Crystal record: Mg2HfGa (P4/mmm)

Mg2HfGa was built from Mg2HfIn (P4/mmm) by replacing In by Ga.

Structure relaxed by r2SCAN in our DFT code. Also run on that structure: RPA@r2SCAN (VASP). Relaxed separately: the hybrid HSE06 (our DFT code) and the machine-learned potential MACE-MPA-0.

Computing times, on virtual CPUs of a shared AMD EPYC server
Method | k-points | One run
r2SCAN (our DFT code) | 9×9×9 | 33 s on 1 CPU
r2SCAN (GPAW) | 9×9×9 | not given
MS2 (GPAW) | 9×9×9 | not given
SCAN+rVV10 (VASP) | 9×9×9 | not given
HSE06 (our DFT code) | 7×7×7 | 41 s on 2 CPUs
HSEsol (our DFT code) | 7×7×7 | 42 s on 2 CPUs
RPA@r2SCAN (VASP) | n/a | not given
MACE-MPA-0 | n/a | under 1 s on 1 CPU
One run is the wall time to compute the 4-atom cell from scratch, at fixed geometry with those k-points, plus any analysis of its bands, orbitals and charges, which differs between methods. The RPA's time for a cell covers about twenty starts of its program, on the primitive cell and several k-meshes, which count as one run.

The RPA's numerical error is about 5 meV per atom in a crystal with a clear gap and 15 in one without, or at times three times that, so it doesn't resolve smaller differences. The Fermi velocity is from interpolated bands, which at times puts it 10 to 20% too low. HSE06 tends to make a metal's bands too wide and its moments too large, so a GGA is often nearer to measurement. The density of states is a broadened average over interpolated bands, and can be 20% or more from the value at the Fermi level itself.

Formation energy (eV/atom): r2SCAN gives −0.182, HSE06 gives −0.176, RPA@r2SCAN gives −0.162, MACE-MPA-0 gives −0.162
Volume per atom (Å³): r2SCAN gives 19.03, HSE06 gives 19.21, MACE-MPA-0 gives 19.52
Bulk modulus (GPa): HSE06 gives 77, MACE-MPA-0 gives 66
Density of states at E_F (states/eV per atom): r2SCAN gives 0.38, HSE06 gives 0.32
Shear modulus (GPa): HSE06 gives 52, MACE-MPA-0 gives 47
Debye temperature from elasticity (K): HSE06 gives 351, MACE-MPA-0 gives 333
Highest phonon at Γ (cm⁻¹): HSE06 gives 316, MACE-MPA-0 gives 273
Mean Fermi velocity (10⁵ m/s): r2SCAN gives 5.6, HSE06 gives 6.7

It has no band gap in r2SCAN, and the states at the Fermi level are mainly Hf d. It has none in HSE06 or HSEsol either.

At 0 K, HSE06 finds no imaginary vibration at the zone centre.

{"space_group": "P4/mmm (No. 123)", "abc_angstrom": [4.133, 4.133, 4.458], "angles": [90, 90, 90], "sites": [["Mg", "2e", 0, 0.5, 0.5], ["Ga", "1c", 0.5, 0.5, 0], ["Hf", "1a", 0, 0, 0]]}